Relaxed structures: In2Ga2Al3As7

One point defect at a time was put into In2Ga2Al3As7: Ga-on-Al antisite (site 3 of 3); As vacancy (site 2 of 7); Ga interstitial. The perfect cell has 56 atoms. Its lattice was held, and the atoms relaxed.

In2Ga2Al3As7 (Cm), relaxed in r2SCAN+D3(BJ):
{"group": "Cm", "cell": {"a": 7.064, "b": 4.078, "c": 23.479, "beta": 95.76}, "sites": [["Al", "2a", 0.0014, 0, 0.0044], ["Al", "2a", 0.3578, 0.5, 0.5735], ["Al", "2a", 0.4269, 0, 0.2807], ["As", "2a", 0.0364, 0, 0.1092], ["As", "2a", 0.1054, 0.5, 0.816], ["As", "2a", 0.1802, 0, 0.5408], ["As", "2a", 0.2493, 0.5, 0.2479], ["As", "2a", 0.3239, 0, 0.9717], ["As", "2a", 0.3928, 0.5, 0.6784], ["As", "2a", 0.4617, 0, 0.3848], ["Ga", "2a", 0.0706, 0.5, 0.712], ["Ga", "2a", 0.2143, 0.5, 0.143], ["In", "2a", 0.1429, 0, 0.4284], ["In", "2a", 0.2865, 0, 0.8592]]}

A neutral Ga-on-Al antisite (site 3 of 3) in In2Ga2Al3As7 (Cm), 56-atom cell, relaxed in r2SCAN:
56
Lattice="4.098 7.0979 0 8.1959 0 0 4.098 2.366 -23.4675" pbc="T T T"
Al 4.098 2.366 -23.364
Al 8.196 2.366 -23.366
Al 6.147 5.915 -23.366
Al 10.245 5.915 -23.366
As 4.098 2.366 -20.903
As 8.196 2.366 -20.906
As 6.147 5.915 -20.906
As 10.245 5.915 -20.906
Ga 10.244 3.55 -20.11
Ga 6.149 3.55 -20.11
Ga 8.196 7.096 -20.11
Ga 12.294 7.098 -20.111
As 6.144 3.547 -17.651
As 10.248 3.547 -17.651
As 8.196 7.101 -17.651
As 12.294 7.098 -17.65
Ga 8.196 4.732 -16.88
Al 12.294 4.736 -16.876
Al 10.248 8.279 -16.876
Al 14.34 8.279 -16.876
As 8.195 4.732 -14.431
As 12.293 4.732 -14.434
As 10.244 8.281 -14.434
As 14.342 8.281 -14.434
In 4.098 2.366 -13.417
In 8.196 2.365 -13.417
In 6.146 5.915 -13.417
In 10.245 5.915 -13.417
As 4.098 2.366 -10.777
As 8.196 2.366 -10.777
As 6.147 5.915 -10.777
As 10.245 5.915 -10.777
Al 6.147 3.549 -10.009
Al 10.245 3.549 -10.009
Al 8.196 7.098 -10.009
Al 12.294 7.098 -10.008
As 6.147 3.549 -7.548
As 10.245 3.549 -7.548
As 8.196 7.098 -7.548
As 12.294 7.098 -7.547
Ga 2.049 1.183 -6.758
Ga 6.147 1.183 -6.758
Ga 4.098 4.732 -6.758
Ga 8.196 4.732 -6.758
As 2.049 1.183 -4.317
As 6.146 1.183 -4.317
As 4.098 4.732 -4.317
As 8.196 4.732 -4.317
In 4.098 2.366 -3.307
In 8.196 2.366 -3.307
In 6.146 5.915 -3.307
In 10.245 5.915 -3.307
As 4.098 2.366 -0.666
As 8.196 2.366 -0.666
As 6.147 5.915 -0.666
As 10.245 5.915 -0.665

A neutral Ga-on-Al antisite (site 3 of 3) in In2Ga2Al3As7 (Cm), 56-atom cell, relaxed in PBEsol:
56
Lattice="4.0919 7.0872 0 8.1836 0.0001 0 4.0919 2.3625 -23.4075" pbc="T T T"
Al 4.092 2.363 -23.307
Al 8.184 2.363 -23.31
Al 6.138 5.906 -23.31
Al 10.23 5.906 -23.31
As 8.184 2.363 -20.852
As 6.138 5.906 -20.852
As 10.23 5.906 -20.852
As 4.092 2.363 -20.847
Ga 6.14 3.545 -20.061
Ga 10.228 3.545 -20.061
Ga 8.184 7.085 -20.061
Ga 12.276 7.088 -20.063
As 6.137 3.543 -17.605
As 10.23 3.543 -17.605
As 8.184 7.088 -17.605
As 12.276 7.087 -17.605
Ga 8.184 4.725 -16.835
Al 12.275 4.728 -16.834
Al 10.232 8.267 -16.834
Al 14.319 8.267 -16.834
As 8.183 4.724 -14.39
As 12.275 4.725 -14.392
As 10.229 8.268 -14.392
As 14.321 8.268 -14.392
In 4.091 2.362 -13.38
In 8.183 2.362 -13.381
In 6.137 5.906 -13.381
In 10.229 5.906 -13.381
As 4.092 2.363 -10.751
As 8.184 2.363 -10.751
As 6.139 5.906 -10.751
As 10.23 5.906 -10.751
Al 6.138 3.544 -9.985
Al 10.23 3.544 -9.985
Al 8.184 7.087 -9.985
Al 12.276 7.088 -9.985
As 6.138 3.544 -7.525
As 10.23 3.544 -7.525
As 8.184 7.087 -7.525
As 12.276 7.087 -7.525
Ga 2.046 1.181 -6.742
Ga 6.138 1.181 -6.742
Ga 4.092 4.725 -6.742
Ga 8.184 4.725 -6.742
As 2.045 1.181 -4.304
As 6.137 1.181 -4.304
As 4.091 4.724 -4.304
As 8.183 4.725 -4.303
In 4.091 2.362 -3.299
In 8.183 2.362 -3.298
In 6.137 5.906 -3.298
In 10.229 5.906 -3.298
As 4.092 2.363 -0.668
As 8.184 2.362 -0.667
As 6.138 5.906 -0.667
As 10.23 5.906 -0.667

A neutral Ga-on-Al antisite (site 3 of 3) in In2Ga2Al3As7 (Cm), 56-atom cell, relaxed in r2SCAN+D3(BJ):
56
Lattice="4.0783 7.0639 0 8.1566 0 0 4.0783 2.3546 -23.3602" pbc="T T T"
Al 4.079 2.355 -23.257
Al 8.157 2.355 -23.259
Al 6.118 5.887 -23.259
Al 10.196 5.887 -23.259
As 4.079 2.355 -20.807
As 8.157 2.355 -20.81
As 6.118 5.887 -20.81
As 10.196 5.887 -20.81
Ga 6.119 3.533 -20.019
Ga 10.194 3.533 -20.019
Ga 8.157 7.062 -20.019
Ga 12.235 7.064 -20.02
As 6.115 3.53 -17.571
As 10.198 3.53 -17.571
As 8.157 7.067 -17.571
As 12.235 7.064 -17.57
Ga 8.157 4.709 -16.805
Al 12.235 4.713 -16.801
Al 10.199 8.239 -16.801
Al 14.271 8.239 -16.801
As 8.156 4.709 -14.367
As 12.235 4.709 -14.37
As 10.195 8.241 -14.37
As 14.274 8.241 -14.37
In 4.078 2.354 -13.353
In 8.156 2.354 -13.353
In 6.117 5.887 -13.353
In 10.196 5.887 -13.353
As 4.079 2.355 -10.726
As 8.157 2.355 -10.726
As 6.118 5.887 -10.726
As 10.196 5.887 -10.726
Al 6.118 3.532 -9.963
Al 10.196 3.532 -9.963
Al 8.157 7.064 -9.963
Al 12.235 7.064 -9.963
As 6.118 3.532 -7.513
As 10.196 3.532 -7.513
As 8.157 7.064 -7.513
As 12.235 7.064 -7.513
Ga 2.039 1.177 -6.729
Ga 6.118 1.177 -6.729
Ga 4.078 4.709 -6.729
Ga 8.157 4.709 -6.728
As 2.039 1.177 -4.299
As 6.117 1.177 -4.299
As 4.078 4.709 -4.299
As 8.156 4.709 -4.299
In 4.078 2.354 -3.289
In 8.156 2.354 -3.289
In 6.117 5.886 -3.289
In 10.196 5.886 -3.289
As 4.078 2.355 -0.661
As 8.157 2.355 -0.661
As 6.117 5.887 -0.661
As 10.196 5.887 -0.661

A neutral As vacancy (site 2 of 7) in In2Ga2Al3As7 (Cm), 56-atom cell, spin-polarized, relaxed in r2SCAN:
55
Lattice="4.098 7.0979 0 8.1959 0 0 4.098 2.366 -23.4675" pbc="T T T"
Al 4.098 2.365 -23.382
Al 8.194 2.365 -23.382
Al 10.244 5.916 -23.382
As 6.147 5.915 -20.982
As 4.098 2.366 -20.914
As 8.195 2.366 -20.915
As 10.245 5.915 -20.914
Ga 10.245 3.549 -20.123
Ga 6.147 3.56 -20.139
Ga 8.187 7.093 -20.139
Ga 12.303 7.093 -20.139
As 6.147 3.555 -17.661
As 8.191 7.095 -17.661
As 12.299 7.095 -17.661
As 10.245 3.549 -17.645
Al 8.194 4.733 -16.88
Al 12.296 4.733 -16.88
Al 10.245 8.281 -16.903
Al 14.343 8.278 -16.88
As 8.193 4.734 -14.419
As 12.296 4.733 -14.419
As 10.245 8.281 -14.442
As 14.343 8.277 -14.419
In 4.103 2.363 -13.411
In 8.191 2.363 -13.41
In 6.146 5.915 -13.394
In 10.245 5.921 -13.411
As 4.1 2.365 -10.756
As 8.195 2.365 -10.755
As 10.245 5.917 -10.756
As 6.147 5.915 -10.727
Al 6.147 3.541 -9.974
Al 10.245 3.549 -9.984
Al 8.203 7.102 -9.974
Al 12.287 7.102 -9.974
As 10.245 3.549 -7.531
As 6.148 3.589 -7.481
As 8.163 7.079 -7.481
As 12.329 7.079 -7.481
Ga 6.148 1.184 -7.045
Ga 2.05 1.229 -6.63
Ga 4.058 4.709 -6.63
Ga 8.237 4.709 -6.63
As 2.049 1.269 -4.216
As 4.024 4.689 -4.216
As 8.271 4.689 -4.216
In 4.438 2.17 -3.388
In 7.854 2.169 -3.389
In 6.147 5.915 -3.383
In 10.246 6.307 -3.388
As 4.122 2.351 -0.714
As 8.17 2.351 -0.715
As 6.146 5.915 -0.703
As 10.244 5.943 -0.714
Al 10.244 3.548 -0.022

A neutral As vacancy (site 2 of 7) in In2Ga2Al3As7 (Cm), 56-atom cell, spin-polarized, relaxed in PBEsol:
55
Lattice="4.0919 7.0872 0 8.1836 0.0001 0 4.0919 2.3625 -23.4075" pbc="T T T"
Al 4.094 2.36 -23.334
Al 8.18 2.36 -23.335
Al 10.229 5.909 -23.334
As 6.138 5.906 -20.951
As 4.091 2.363 -20.866
As 8.184 2.363 -20.867
As 10.23 5.905 -20.866
Ga 10.229 3.544 -20.075
Ga 6.138 3.557 -20.1
Ga 8.173 7.081 -20.099
Ga 12.287 7.081 -20.1
As 10.229 3.544 -17.598
As 6.138 3.552 -17.624
As 8.177 7.084 -17.623
As 12.283 7.084 -17.624
Al 10.23 8.269 -16.866
Al 8.18 4.727 -16.833
Al 12.279 4.727 -16.834
Al 14.322 8.264 -16.833
As 8.176 4.729 -14.371
As 12.281 4.728 -14.372
As 10.23 8.269 -14.406
As 14.321 8.26 -14.371
In 4.098 2.358 -13.372
In 8.178 2.359 -13.371
In 10.229 5.914 -13.372
In 6.136 5.905 -13.335
As 4.094 2.361 -10.727
As 8.182 2.362 -10.727
As 6.136 5.905 -10.675
As 10.229 5.909 -10.727
Al 10.23 3.544 -9.957
Al 6.138 3.527 -9.932
Al 8.197 7.095 -9.933
Al 12.261 7.096 -9.932
As 10.23 3.544 -7.506
As 6.138 3.58 -7.441
As 8.154 7.07 -7.441
As 12.307 7.07 -7.441
Ga 6.139 1.182 -6.925
Ga 2.047 1.223 -6.613
Ga 4.056 4.704 -6.613
Ga 8.22 4.705 -6.613
As 2.046 1.277 -4.197
As 4.009 4.677 -4.197
As 8.267 4.677 -4.197
In 4.447 2.159 -3.401
In 7.828 2.157 -3.402
In 6.138 5.906 -3.395
In 10.231 6.315 -3.401
As 4.121 2.345 -0.735
As 8.153 2.345 -0.735
As 6.137 5.906 -0.719
As 10.229 5.94 -0.735
Al 10.229 3.543 -0.054

A neutral As vacancy (site 2 of 7) in In2Ga2Al3As7 (Cm), 56-atom cell, spin-polarized, relaxed in r2SCAN+D3(BJ):
55
Lattice="4.0783 7.0639 0 8.1566 0 0 4.0783 2.3546 -23.3602" pbc="T T T"
Al 4.078 2.354 -23.28
Al 8.156 2.354 -23.28
Al 10.195 5.887 -23.28
As 6.117 5.886 -20.898
As 4.077 2.355 -20.822
As 8.157 2.355 -20.822
As 10.195 5.886 -20.822
Ga 6.117 3.544 -20.053
Ga 8.146 7.058 -20.053
Ga 12.245 7.058 -20.053
Ga 10.195 3.532 -20.032
As 6.118 3.539 -17.585
As 10.195 3.532 -17.564
As 8.151 7.06 -17.585
As 12.241 7.06 -17.585
Al 8.154 4.711 -16.804
Al 12.238 4.711 -16.805
Al 10.196 8.241 -16.831
Al 14.274 8.238 -16.804
As 8.152 4.712 -14.353
As 12.238 4.711 -14.353
As 10.197 8.242 -14.381
As 14.274 8.236 -14.353
In 4.084 2.351 -13.345
In 8.152 2.352 -13.345
In 6.116 5.886 -13.32
In 10.196 5.893 -13.345
As 4.081 2.354 -10.703
As 8.156 2.354 -10.703
As 6.117 5.886 -10.664
As 10.196 5.889 -10.703
Al 6.118 3.521 -9.919
Al 10.196 3.532 -9.937
Al 8.166 7.069 -9.919
Al 12.226 7.07 -9.919
As 10.196 3.532 -7.495
As 6.118 3.569 -7.436
As 8.126 7.046 -7.436
As 12.267 7.046 -7.436
Ga 6.118 1.178 -6.968
Ga 2.04 1.222 -6.598
Ga 4.041 4.687 -6.599
Ga 8.196 4.687 -6.598
As 2.039 1.268 -4.193
As 4.001 4.665 -4.194
As 8.235 4.664 -4.193
In 4.427 2.154 -3.384
In 7.805 2.151 -3.384
In 6.118 5.887 -3.368
In 10.196 6.289 -3.384
As 4.104 2.339 -0.722
As 8.13 2.339 -0.722
As 6.117 5.886 -0.7
As 10.195 5.917 -0.722
Al 10.196 3.532 -0.038
